Relaxed structures: GeO2

Films of GeO2 with (001) faces were cut to different thicknesses. Each has the bulk's composition, and bare surfaces. The in-plane lattice was held at the bulk's, and all atoms relaxed.

The (001) surface of GeO2 (Pbcn), 4.8 Å film, relaxed in PBEsol (VASP):
12
Lattice="4.3256 0 0 0 5.3466 0 0 0 17.0483" pbc="T T F"
O 3.143 2.582 6.432
O 3.346 5.256 6.432
Ge 2.782 1.208 7.445
Ge 3.706 3.882 7.445
O 1.124 0.904 7.965
O 1.039 3.577 7.965
O 3.287 1.769 9.083
O 3.202 4.443 9.083
Ge 0.619 1.465 9.604
Ge 1.543 4.138 9.604
O 0.98 0.091 10.617
O 1.183 2.764 10.617

The (001) surface of GeO2 (Pbcn), 7.2 Å film, relaxed in PBEsol (VASP):
18
Lattice="4.3256 0 0 0 5.3466 0 0 0 19.451" pbc="T T F"
O 2.908 0.629 6.36
O 3.58 3.303 6.36
Ge 2.588 2.091 7.274
Ge 3.901 4.764 7.274
O 0.802 0.5 8.006
O 1.36 3.173 8.006
O 3.249 1.969 8.978
O 3.24 4.642 8.978
Ge 0 0.664 9.726
Ge 2.163 3.337 9.726
O 1.077 1.969 10.473
O 1.086 4.642 10.473
O 3.523 0.5 11.445
O 2.965 3.173 11.445
Ge 1.738 2.091 12.177
Ge 0.425 4.764 12.177
O 1.417 0.629 13.091
O 0.746 3.303 13.091

The (001) surface of GeO2 (Pbcn), 9.6 Å film, relaxed in PBEsol (VASP):
24
Lattice="4.3256 0 0 0 5.3466 0 0 0 21.8537" pbc="T T F"
O 2.9 0.883 6.332
O 3.588 3.556 6.332
Ge 2.684 2.33 7.28
Ge 3.804 5.004 7.28
O 0.794 0.602 8.001
O 1.368 3.275 8.001
O 3.368 2.22 8.973
O 3.12 4.893 8.973
Ge 0.065 0.828 9.711
Ge 2.098 3.502 9.711
O 1.246 2.002 10.507
O 0.917 4.675 10.507
O 3.409 0.672 11.347
O 3.08 3.345 11.347
Ge 2.228 1.845 12.143
Ge 4.261 4.518 12.143
O 1.205 0.454 12.881
O 0.958 3.127 12.881
O 2.957 2.072 13.852
O 3.531 4.745 13.852
Ge 0.522 0.343 14.574
Ge 1.641 3.016 14.574
O 0.737 1.79 15.522
O 1.426 4.464 15.522
